Relaxed structures: Hf3SiO8

A uniaxial stress strained Hf3SiO8 along [010]. Positive strain is tensile. Indices refer to the conventional cell of the ordered crystal (Immm). The atoms and the rest of the lattice relaxed, so that the only stress is the imposed one.

Hf3SiO8 (Immm), relaxed in PBE (VASP):
{"group": "Immm", "cell": {"a": 6.216, "b": 6.624, "c": 6.695}, "sites": [["Hf", "2b", 0, 0.5, 0.5], ["Hf", "4f", 0.2493, 0.5, 0], ["O", "4i", 0, 0, 0.2906], ["O", "4j", 0, 0.5, 0.1988], ["O", "8n", 0.2176, 0.1835, 0], ["Si", "2a", 0, 0, 0]]}

Hf3SiO8 (Immm), -1.6% uniaxial strain along [010], relaxed in PBEsol (Quantum ESPRESSO):
{"group": "Immm", "cell": {"a": 6.193, "b": 6.447, "c": 6.617}, "sites": [["Hf", "2b", 0, 0.5, 0.5], ["Hf", "4f", 0.2497, 0.5, 0], ["O", "4i", 0, 0, 0.2899], ["O", "4j", 0, 0.5, 0.199], ["O", "8n", 0.2163, 0.1835, 0], ["Si", "2a", 0, 0, 0]]}

Hf3SiO8 (Immm), -1.6% uniaxial strain along [010], relaxed in PBE (VASP):
{"group": "Immm", "cell": {"a": 6.239, "b": 6.518, "c": 6.696}, "sites": [["Hf", "2b", 0, 0.5, 0.5], ["Hf", "4f", 0.2493, 0.5, 0], ["O", "4i", 0, 0, 0.2915], ["O", "4j", 0, 0.5, 0.1994], ["O", "8n", 0.2163, 0.1833, 0], ["Si", "2a", 0, 0, 0]]}

Hf3SiO8 (Immm), -0.8% uniaxial strain along [010], relaxed in PBEsol (Quantum ESPRESSO):
{"group": "Immm", "cell": {"a": 6.18, "b": 6.499, "c": 6.617}, "sites": [["Hf", "2b", 0, 0.5, 0.5], ["Hf", "4f", 0.2497, 0.5, 0], ["O", "4i", 0, 0, 0.2895], ["O", "4j", 0, 0.5, 0.1987], ["O", "8n", 0.2169, 0.1837, 0], ["Si", "2a", 0, 0, 0]]}

Hf3SiO8 (Immm), -0.8% uniaxial strain along [010], relaxed in PBE (VASP):
{"group": "Immm", "cell": {"a": 6.227, "b": 6.571, "c": 6.696}, "sites": [["Hf", "2b", 0, 0.5, 0.5], ["Hf", "4f", 0.2493, 0.5, 0], ["O", "4i", 0, 0, 0.291], ["O", "4j", 0, 0.5, 0.1991], ["O", "8n", 0.217, 0.1834, 0], ["Si", "2a", 0, 0, 0]]}

Hf3SiO8 (Immm), +0.8% uniaxial strain along [010], relaxed in PBEsol (Quantum ESPRESSO):
{"group": "Immm", "cell": {"a": 6.157, "b": 6.604, "c": 6.617}, "sites": [["Hf", "2b", 0, 0.5, 0.5], ["Hf", "4f", 0.2497, 0.5, 0], ["O", "4i", 0, 0, 0.2887], ["O", "4j", 0, 0.5, 0.1982], ["O", "8n", 0.2182, 0.1839, 0], ["Si", "2a", 0, 0, 0]]}

Hf3SiO8 (Immm), +0.8% uniaxial strain along [010], relaxed in PBE (VASP):
{"group": "Immm", "cell": {"a": 6.205, "b": 6.677, "c": 6.695}, "sites": [["Hf", "2b", 0, 0.5, 0.5], ["Hf", "4f", 0.2493, 0.5, 0], ["O", "4i", 0, 0, 0.2903], ["O", "4j", 0, 0.5, 0.1985], ["O", "8n", 0.2182, 0.1835, 0], ["Si", "2a", 0, 0, 0]]}

Hf3SiO8 (Immm), +1.6% uniaxial strain along [010], relaxed in PBEsol (Quantum ESPRESSO):
{"group": "Immm", "cell": {"a": 6.146, "b": 6.617, "c": 6.656}, "sites": [["Hf", "2d", 0, 0.5, 0], ["Hf", "4e", 0.2497, 0, 0], ["O", "4g", 0, 0.1979, 0], ["O", "4h", 0, 0.2884, 0.5], ["O", "8m", 0.2187, 0, 0.3161], ["Si", "2c", 0, 0, 0.5]]}

Hf3SiO8 (Immm), +1.6% uniaxial strain along [010], relaxed in PBE (VASP):
{"group": "Immm", "cell": {"a": 6.194, "b": 6.695, "c": 6.73}, "sites": [["Hf", "2d", 0, 0.5, 0], ["Hf", "4e", 0.2493, 0, 0], ["O", "4g", 0, 0.1982, 0], ["O", "4h", 0, 0.29, 0.5], ["O", "8m", 0.2188, 0, 0.3165], ["Si", "2c", 0, 0, 0.5]]}

Hf3SiO8 (Immm), +1.6% uniaxial strain along [010], other dimensions held, relaxed in PBEsol (Quantum ESPRESSO):
{"group": "Immm", "cell": {"a": 6.168, "b": 6.617, "c": 6.656}, "sites": [["Hf", "2d", 0, 0.5, 0], ["Hf", "4e", 0.2496, 0, 0], ["O", "4g", 0, 0.1977, 0], ["O", "4h", 0, 0.2887, 0.5], ["O", "8m", 0.2187, 0, 0.3162], ["Si", "2c", 0, 0, 0.5]]}

Hf3SiO8 (Immm), +1.6% uniaxial strain along [010], other dimensions held, relaxed in PBE (VASP):
{"group": "Immm", "cell": {"a": 6.216, "b": 6.696, "c": 6.73}, "sites": [["Hf", "2d", 0, 0.5, 0], ["Hf", "4e", 0.2493, 0, 0], ["O", "4g", 0, 0.198, 0], ["O", "4h", 0, 0.2903, 0.5], ["O", "8m", 0.2188, 0, 0.3167], ["Si", "2c", 0, 0, 0.5]]}
